Relaxed structures: Ba5B4O10F2

In Ba5B4O10F2, one B atom in 8 (site 2 of 2) was replaced by Be, Si or Ge. All runs used one cell of 42 atoms, in which the atoms and the lattice relaxed.

Ba5B4O10F2 (C2/c), relaxed in HSE06:
{"group": "C2/c", "cell": {"a": 20.809, "b": 7.109, "c": 8.636, "beta": 95.3}, "sites": [["B", "8f", 0.0938, 0.3164, 0.9945], ["B", "8f", 0.1878, 0.1313, 0.9167], ["Ba", "4e", 0, 0.4444, 0.25], ["Ba", "8f", 0.085, 0.1186, 0.6086], ["Ba", "8f", 0.2008, 0.3865, 0.3037], ["F", "8f", 0.0805, 0.1762, 0.3058], ["O", "8f", 0.0413, 0.2342, 0.9173], ["O", "8f", 0.0958, 0.4968, 0.0441], ["O", "8f", 0.1492, 0.1987, 0.0334], ["O", "8f", 0.1868, 0.2363, 0.7853], ["O", "8f", 0.2211, 0.0292, 0.4432]]}

Ba5B4O10F2 (C2/c), relaxed in PBEsol:
{"group": "C2/c", "cell": {"a": 20.595, "b": 7.063, "c": 8.527, "beta": 95.21}, "sites": [["B", "8f", 0.094, 0.3164, 0.9942], ["B", "8f", 0.1887, 0.1306, 0.9152], ["Ba", "4e", 0, 0.4458, 0.25], ["Ba", "8f", 0.0848, 0.1174, 0.6075], ["Ba", "8f", 0.2, 0.3872, 0.3054], ["F", "8f", 0.0808, 0.1773, 0.304], ["O", "8f", 0.041, 0.2303, 0.9166], ["O", "8f", 0.0953, 0.4997, 0.5417], ["O", "8f", 0.1504, 0.1993, 0.0358], ["O", "8f", 0.1868, 0.2374, 0.7815], ["O", "8f", 0.2223, 0.0323, 0.4403]]}

Ba5B4O10F2 (C2/c), relaxed in r2SCAN:
{"group": "C2/c", "cell": {"a": 20.722, "b": 7.127, "c": 8.596, "beta": 95.08}, "sites": [["B", "8f", 0.0943, 0.3172, 0.4941], ["B", "8f", 0.1882, 0.1314, 0.4156], ["Ba", "4e", 0, 0.4461, 0.75], ["Ba", "8f", 0.0851, 0.1163, 0.1071], ["Ba", "8f", 0.1998, 0.3873, 0.8064], ["F", "8f", 0.0804, 0.1766, 0.8035], ["O", "8f", 0.0416, 0.2321, 0.4187], ["O", "8f", 0.0959, 0.4991, 0.5402], ["O", "8f", 0.1503, 0.2015, 0.5347], ["O", "8f", 0.1871, 0.2364, 0.2835], ["O", "8f", 0.2205, 0.0311, 0.9414]]}

Ba5B4O10F2 (C2/c), relaxed in HSE12:
{"group": "C2/c", "cell": {"a": 20.765, "b": 7.098, "c": 8.613, "beta": 95.24}, "sites": [["B", "8f", 0.0939, 0.3164, 0.9945], ["B", "8f", 0.1879, 0.1316, 0.9166], ["Ba", "4e", 0, 0.4446, 0.25], ["Ba", "8f", 0.085, 0.1186, 0.6084], ["Ba", "8f", 0.2006, 0.3862, 0.304], ["F", "8f", 0.0806, 0.1762, 0.3054], ["O", "8f", 0.0414, 0.234, 0.9175], ["O", "8f", 0.0958, 0.4969, 0.0435], ["O", "8f", 0.1492, 0.1989, 0.0336], ["O", "8f", 0.1868, 0.2365, 0.7853], ["O", "8f", 0.2211, 0.029, 0.443]]}

Be substituting for B (site 2 of 2) in Ba5B4O10F2 (C2/c), 1 in 8, spin-polarized, relaxed in HSE06 (doubtful: the cells may differ in a second way, such as a distortion that only some of them made, so their differences needn't come from the stated change):
42
Lattice="-0.0388 7.0997 0.0114 -0.7772 0.0181 8.6358 10.4355 -3.6071 0.0141" pbc="T T T"
B 8.436 1.271 0.026
O 2.998 1.335 0.281
O 2.001 3.486 0.51
O 5.747 3.759 0.521
B 6.442 2.619 0.711
O 9.446 1.77 0.787
Ba 1.594 6.196 0.994
F 8.621 -2.32 1.639
Ba 6.164 -0.823 1.678
O 6.361 1.847 1.822
Ba -0.129 3.119 2.254
Ba 3.931 2.634 2.602
F 1.389 1.081 2.727
O 3.176 5.254 2.859
Ba 8.328 2.656 3.336
O 4.502 0.105 3.56
B 3.636 -0.888 3.778
O 0.463 5.317 3.768
O 8.018 -0.067 3.898
O 6.933 -2.209 3.995
Be 1.971 4.964 4.09
B 8.037 -1.35 4.325
O 1.57 3.527 4.565
O 5.296 3.304 4.801
O 9.09 -1.91 4.973
O 2.938 -1.098 4.96
B 5.996 4.428 5.022
Ba 1.187 0.795 5.381
Ba 5.655 0.769 6.021
F 8.178 2.331 5.951
O 5.983 -1.917 6.14
Ba 9.844 0.434 6.281
O 3.274 1.649 6.822
Ba 3.536 4.362 6.99
F 0.963 5.86 7.092
Ba 7.973 -2.654 7.654
O 0.136 1.801 7.837
B 3.167 0.898 7.947
O 7.612 0.05 8.129
O 3.854 -0.227 8.221
O 6.571 2.193 8.338
B 1.16 2.275 8.591

Be substituting for B (site 2 of 2) in Ba5B4O10F2 (C2/c), 1 in 8, spin-polarized, relaxed in PBEsol (doubtful: the cells may differ in a second way, such as a distortion that only some of them made, so their differences needn't come from the stated change):
42
Lattice="-0.0402 7.0497 0.0195 -0.7686 0.0282 8.5281 10.324 -3.5843 0.01" pbc="T T T"
B 8.341 1.259 0.031
O 2.996 1.346 0.298
O 1.962 3.501 0.463
O 5.65 3.74 0.537
B 6.352 2.595 0.716
O 9.358 1.81 0.76
Ba 1.582 6.176 0.973
F 8.519 -2.306 1.642
Ba 6.117 -0.821 1.634
O 6.302 1.826 1.839
Ba -0.141 3.119 2.202
Ba 3.88 2.626 2.584
F 1.384 1.102 2.668
O 3.168 5.219 2.803
Ba 8.249 2.646 3.318
O 4.486 0.142 3.496
B 3.627 -0.866 3.718
O 0.449 5.313 3.716
O 6.832 -2.19 3.927
O 7.947 -0.046 3.861
Be 1.957 4.931 4.042
B 7.946 -1.341 4.278
O 1.541 3.491 4.514
O 5.201 3.265 4.775
O 8.991 -1.924 4.934
O 2.934 -1.079 4.909
B 5.908 4.395 4.982
Ba 1.175 0.797 5.287
Ba 5.6 0.757 5.933
F 8.065 2.286 5.902
O 5.917 -1.893 6.096
Ba -0.581 4.003 6.22
O 3.231 1.65 6.694
Ba 3.469 4.33 6.912
F 0.971 5.83 6.986
Ba 7.893 -2.66 7.572
B 3.147 0.901 7.832
O 0.118 1.753 7.751
O 3.835 -0.233 8.097
O 7.545 0.015 8.085
O 6.463 2.164 8.211
B 1.148 2.272 8.48

Be substituting for B (site 2 of 2) in Ba5B4O10F2 (C2/c), 1 in 8, spin-polarized, relaxed in r2SCAN (doubtful: the cells may differ in a second way, such as a distortion that only some of them made, so their differences needn't come from the stated change):
42
Lattice="-0.0398 7.1188 0.0235 -0.7638 0.033 8.5915 10.3816 -3.6185 0.0192" pbc="T T T"
B 8.384 1.266 0.044
O 3.02 1.39 0.295
O 1.977 3.539 0.424
O 5.723 3.761 0.537
O 9.401 1.835 0.75
B 6.395 2.605 0.725
Ba 1.604 6.259 0.979
F 8.573 -2.337 1.677
Ba 6.139 -0.834 1.652
O 6.331 1.844 1.846
Ba -0.15 3.163 2.197
Ba 3.9 2.654 2.619
F 1.396 1.134 2.683
O 3.197 5.279 2.836
Ba 8.279 2.681 3.365
O 4.486 0.138 3.53
B 3.641 -0.876 3.748
O 0.477 5.371 3.733
O 7.988 -0.051 3.917
O 6.879 -2.188 3.979
Be 1.976 4.986 4.073
B 7.993 -1.343 4.326
O 1.583 3.544 4.549
O 5.286 3.302 4.808
O 2.949 -1.097 4.934
O 9.035 -1.927 4.977
B 5.961 4.444 5.03
Ba 1.185 0.803 5.32
Ba 5.644 0.76 5.973
F 8.132 2.31 5.97
O 5.949 -1.922 6.139
Ba -0.571 4.036 6.29
O 3.26 1.654 6.757
Ba 3.484 4.372 6.978
F 0.973 5.902 7.033
Ba 7.933 -2.702 7.651
O 0.134 1.766 7.843
B 3.163 0.92 7.896
O 3.817 -0.226 8.175
O 7.598 0.021 8.189
O 6.504 2.159 8.287
B 1.168 2.304 8.542

Be substituting for B (site 2 of 2) in Ba5B4O10F2 (C2/c), 1 in 8, spin-polarized, relaxed in HSE12 (doubtful: the cells may differ in a second way, such as a distortion that only some of them made, so their differences needn't come from the stated change):
42
Lattice="-0.0388 7.0862 0.0123 -0.7733 0.0192 8.6164 10.4095 -3.6004 0.016" pbc="T T T"
B 8.414 1.27 0.03
O 2.994 1.337 0.282
O 1.996 3.482 0.498
O 5.734 3.749 0.522
B 6.426 2.611 0.711
O 9.42 1.775 0.787
Ba 1.591 6.188 0.991
F 8.595 -2.315 1.645
Ba 6.152 -0.823 1.672
O 6.348 1.843 1.821
Ba -0.131 3.118 2.244
Ba 3.921 2.629 2.598
F 1.39 1.085 2.718
O 3.171 5.246 2.853
Ba 8.309 2.652 3.337
O 4.492 0.107 3.551
B 3.629 -0.885 3.769
O 0.465 5.306 3.76
O 8 -0.066 3.899
O 6.913 -2.202 3.987
Be 1.968 4.955 4.08
B 8.016 -1.348 4.319
O 1.567 3.522 4.554
O 5.284 3.299 4.793
O 2.933 -1.094 4.948
O 9.065 -1.911 4.965
B 5.981 4.422 5.014
Ba 1.182 0.792 5.365
F 8.158 2.325 5.947
Ba 5.645 0.769 6.006
O 5.969 -1.913 6.128
Ba 9.822 0.429 6.271
O 3.263 1.646 6.805
Ba 3.523 4.356 6.977
F 0.966 5.85 7.073
Ba 7.954 -2.653 7.644
O 0.139 1.792 7.822
B 3.161 0.899 7.929
O 7.601 0.048 8.124
O 3.845 -0.224 8.202
O 6.552 2.183 8.319
B 1.161 2.271 8.57

Si substituting for B (site 2 of 2) in Ba5B4O10F2 (C2/c), 1 in 8, spin-polarized, relaxed in HSE06:
42
Lattice="0.0519 7.0493 0.04 -0.8744 0.041 8.8471 10.486 -3.4475 -0.1093" pbc="T T T"
B 2.012 2.273 0.009
O 3.118 1.391 0.254
O 9.67 1.868 0.313
O 2.146 3.592 0.262
O 5.808 3.751 0.473
B 6.519 2.625 0.654
Ba 1.713 6.275 1.006
F 8.634 -2.41 1.592
Ba 6.189 -0.796 1.666
Ba 10.193 -0.408 1.838
O 6.471 1.854 1.767
O 3.802 5.537 2.523
Ba 4.068 2.773 2.558
F 1.515 1.381 2.769
Ba 8.241 2.66 3.479
B 3.705 -0.777 3.622
O 8.272 -0.055 3.702
O 0.368 5.576 3.722
O 4.397 0.343 3.86
O 7.003 -2.013 4.121
Si 1.642 4.722 4.194
B 8.144 -1.191 4.423
O 5.515 3.328 4.738
O 2.845 5.792 4.683
B 6.103 4.486 5.09
O 9.037 -1.658 5.338
O 1.458 3.627 5.348
Ba 1.212 0.948 5.366
F 8.084 2.241 6.061
O 5.857 -1.874 6.201
Ba 5.591 0.842 6.159
O 3.206 1.703 6.948
Ba -0.611 4.03 6.896
Ba 3.494 4.427 7.186
F 1.001 6.06 7.205
Ba 7.9 -2.623 7.738
B 3.145 0.968 8.086
O 3.852 -0.148 8.321
O 7.497 0.037 8.479
O -0.04 1.747 8.476
O 6.529 2.238 8.468
B 7.627 1.357 8.739

Si substituting for B (site 2 of 2) in Ba5B4O10F2 (C2/c), 1 in 8, spin-polarized, relaxed in PBEsol:
42
Lattice="0.048 7.0043 0.0314 -0.858 0.0309 8.7346 10.3768 -3.4304 -0.0954" pbc="T T T"
B 1.985 2.256 0.005
O 3.097 1.377 0.268
O 9.568 1.872 0.333
O 2.104 3.584 0.263
O 5.713 3.746 0.492
B 6.43 2.612 0.654
Ba 1.675 6.235 0.99
F 8.535 -2.381 1.598
Ba 6.13 -0.794 1.648
Ba 10.093 -0.397 1.832
O 6.405 1.828 1.768
Ba 4.01 2.741 2.532
O 3.737 5.469 2.474
F 1.515 1.373 2.723
Ba 8.16 2.656 3.443
B 3.689 -0.78 3.58
O 0.38 5.574 3.645
O 8.198 -0.023 3.694
O 4.407 0.339 3.778
O 6.908 -1.996 4.056
Si 1.652 4.685 4.112
B 8.061 -1.19 4.378
O 5.437 3.272 4.693
O 2.851 5.762 4.664
B 6.022 4.444 5.035
O 8.959 -1.698 5.278
Ba 1.19 0.917 5.298
O 1.443 3.57 5.262
F 8.002 2.23 6.003
Ba 5.554 0.817 6.079
O 5.796 -1.866 6.163
O 3.18 1.689 6.833
Ba -0.61 3.989 6.791
Ba 3.443 4.384 7.093
F 1.01 5.988 7.106
Ba 7.826 -2.621 7.66
B 3.133 0.945 7.976
O 3.852 -0.176 8.203
O -0.049 1.709 8.344
O 6.441 2.216 8.335
O 7.426 0.008 8.371
B 7.544 1.337 8.632

Si substituting for B (site 2 of 2) in Ba5B4O10F2 (C2/c), 1 in 8, spin-polarized, relaxed in HSE12:
42
Lattice="0.0515 7.0337 0.0388 -0.8744 0.0395 8.8317 10.465 -3.4402 -0.1106" pbc="T T T"
B 2.007 2.267 0.008
O 3.112 1.39 0.252
O 9.651 1.867 0.305
O 2.138 3.584 0.259
O 5.795 3.74 0.471
B 6.507 2.617 0.651
Ba 1.71 6.261 1.001
F 8.613 -2.403 1.594
Ba 6.182 -0.797 1.661
Ba 10.172 -0.403 1.831
O 6.462 1.849 1.762
O 3.796 5.524 2.514
Ba 4.06 2.764 2.55
F 1.514 1.377 2.756
Ba 8.221 2.656 3.479
B 3.697 -0.778 3.611
O 8.259 -0.052 3.701
O 0.365 5.562 3.718
O 4.383 0.342 3.854
O 6.986 -2.003 4.114
Si 1.636 4.709 4.187
B 8.127 -1.19 4.415
O 5.507 3.319 4.727
O 2.84 5.773 4.668
B 6.09 4.478 5.079
O 9.017 -1.662 5.326
Ba 1.209 0.942 5.349
O 1.451 3.616 5.336
Ba 5.578 0.841 6.149
F 8.061 2.234 6.057
O 5.844 -1.87 6.19
O 3.194 1.701 6.935
Ba -0.614 4.017 6.885
Ba 3.482 4.419 7.171
F 1.005 6.041 7.186
Ba 7.885 -2.62 7.727
B 3.136 0.968 8.071
O 3.845 -0.146 8.305
O 7.482 0.036 8.466
O -0.043 1.74 8.463
O 6.513 2.23 8.451
B 7.61 1.354 8.722

Ge substituting for B (site 2 of 2) in Ba5B4O10F2 (C2/c), 1 in 8, spin-polarized, relaxed in HSE06:
42
Lattice="0.0499 7.0557 0.0469 -0.8657 0.0518 8.8921 10.4874 -3.4545 -0.1028" pbc="T T T"
B 2.006 2.308 0.038
O 3.11 1.421 0.269
O 9.639 1.866 0.278
O 2.142 3.623 0.308
O 5.805 3.745 0.509
B 6.53 2.621 0.652
Ba 1.671 6.317 1.024
F 8.631 -2.425 1.586
Ba 6.174 -0.813 1.706
Ba 10.163 -0.397 1.829
O 6.523 1.84 1.76
Ba 4.125 2.735 2.552
O 3.705 5.514 2.632
F 1.524 1.456 2.834
Ba 8.279 2.64 3.479
O 0.408 5.506 3.487
B 3.732 -0.738 3.688
O 8.264 -0.077 3.72
O 4.524 0.336 3.8
O 7.022 -2.051 4.149
Ge 1.789 4.654 4.145
B 8.146 -1.206 4.456
O 5.504 3.317 4.758
O 2.913 5.956 4.813
B 6.107 4.466 5.119
O 9.033 -1.646 5.389
Ba 1.206 0.986 5.441
O 1.465 3.632 5.522
F 8.082 2.244 6.061
O 5.863 -1.898 6.224
Ba 5.594 0.834 6.182
O 3.239 1.685 7.013
Ba -0.621 4.057 6.958
Ba 3.497 4.442 7.259
F 0.908 6.132 7.265
Ba 7.911 -2.623 7.765
B 3.142 0.968 8.159
O 3.808 -0.168 8.426
O 7.465 0.042 8.514
O 6.509 2.251 8.479
O -0.04 1.797 8.551
B 7.603 1.364 8.762

Ge substituting for B (site 2 of 2) in Ba5B4O10F2 (C2/c), 1 in 8, spin-polarized, relaxed in PBEsol:
42
Lattice="0.0322 7.0063 0.0247 -0.8519 0.0264 8.7635 10.3982 -3.4558 -0.0838" pbc="T T T"
B 1.97 2.284 0.018
O 3.079 1.4 0.268
O 9.561 1.851 0.303
O 2.092 3.609 0.287
O 5.713 3.717 0.507
B 6.449 2.591 0.646
Ba 1.63 6.27 0.989
F 8.54 -2.409 1.59
Ba 6.136 -0.827 1.668
Ba 10.081 -0.411 1.821
O 6.456 1.803 1.759
Ba 4.066 2.684 2.518
O 3.631 5.42 2.578
F 1.531 1.437 2.756
Ba 8.202 2.619 3.443
O 0.39 5.562 3.488
B 3.731 -0.761 3.652
O 8.201 -0.068 3.697
O 4.543 0.309 3.702
Ge 1.781 4.617 4.045
O 6.923 -2.051 4.07
B 8.067 -1.229 4.393
O 5.41 3.245 4.712
O 2.931 5.901 4.789
B 6.016 4.408 5.049
O 8.962 -1.724 5.302
Ba 1.173 0.915 5.337
O 1.452 3.539 5.402
F 7.999 2.198 5.996
Ba 5.551 0.786 6.094
O 5.819 -1.897 6.182
Ba -0.625 3.998 6.811
O 3.204 1.645 6.869
Ba 3.441 4.37 7.133
F 0.931 6.024 7.142
Ba 7.849 -2.647 7.675
B 3.125 0.923 8.022
O 3.812 -0.208 8.294
O 6.441 2.196 8.338
O 7.41 -0.021 8.408
O -0.063 1.736 8.392
B 7.539 1.312 8.647

Ge substituting for B (site 2 of 2) in Ba5B4O10F2 (C2/c), 1 in 8, spin-polarized, relaxed in r2SCAN:
42
Lattice="0.0298 7.0744 0.0139 -0.8442 0.0133 8.81 10.4782 -3.4933 -0.0621" pbc="T T T"
B 1.985 2.305 0.003
O 3.095 1.427 0.254
O 9.619 1.859 0.34
O 2.101 3.623 0.289
O 5.798 3.74 0.501
B 6.512 2.608 0.658
Ba 1.664 6.326 0.977
F 8.62 -2.43 1.631
Ba 6.182 -0.831 1.68
O 6.5 1.83 1.771
Ba 10.163 -0.416 1.869
Ba 4.091 2.714 2.533
O 3.69 5.486 2.573
F 1.535 1.425 2.758
Ba 8.268 2.661 3.476
O 0.399 5.59 3.547
B 3.755 -0.781 3.663
O 4.527 0.312 3.747
O 8.243 -0.067 3.786
O 6.969 -2.06 4.109
Ge 1.786 4.652 4.083
B 8.121 -1.253 4.432
O 5.466 3.3 4.75
O 2.954 5.911 4.781
B 6.07 4.46 5.082
O 9.033 -1.781 5.298
Ba 1.201 0.9 5.367
O 1.48 3.558 5.414
Ba 5.622 0.79 6.12
F 8.071 2.228 6.051
O 5.885 -1.918 6.224
Ba -0.636 4.014 6.812
O 3.253 1.638 6.92
Ba 3.487 4.391 7.171
F 0.945 6.046 7.158
Ba 7.921 -2.696 7.742
B 3.154 0.923 8.068
O 3.815 -0.215 8.354
O -0.028 1.744 8.402
O 6.518 2.184 8.409
O 7.49 -0.022 8.475
B 7.615 1.306 8.719

Ge substituting for B (site 2 of 2) in Ba5B4O10F2 (C2/c), 1 in 8, spin-polarized, relaxed in HSE12:
42
Lattice="0.0491 7.0407 0.0446 -0.8642 0.049 8.8768 10.4657 -3.4483 -0.1018" pbc="T T T"
B 2.001 2.3 0.036
O 3.104 1.419 0.267
O 9.619 1.864 0.277
O 2.132 3.614 0.303
O 5.792 3.734 0.505
B 6.516 2.613 0.65
Ba 1.668 6.302 1.018
F 8.608 -2.419 1.589
Ba 6.164 -0.814 1.701
Ba 10.142 -0.395 1.826
O 6.512 1.836 1.757
Ba 4.115 2.728 2.546
O 3.699 5.501 2.622
F 1.525 1.45 2.821
Ba 8.26 2.635 3.478
O 0.408 5.5 3.486
B 3.726 -0.74 3.679
O 8.249 -0.077 3.719
O 4.513 0.333 3.793
O 7.004 -2.044 4.143
Ge 1.782 4.644 4.138
B 8.128 -1.205 4.45
O 5.492 3.309 4.75
O 2.909 5.934 4.799
B 6.092 4.457 5.11
O 9.012 -1.65 5.379
Ba 1.202 0.977 5.425
O 1.459 3.62 5.507
F 8.062 2.237 6.057
O 5.85 -1.894 6.214
Ba 5.583 0.832 6.171
Ba -0.622 4.042 6.945
O 3.226 1.681 6.999
Ba 3.485 4.432 7.245
F 0.917 6.11 7.248
Ba 7.893 -2.62 7.756
B 3.135 0.965 8.143
O 3.804 -0.166 8.409
O 7.453 0.038 8.503
O -0.041 1.785 8.534
O 6.495 2.241 8.464
B 7.587 1.358 8.747
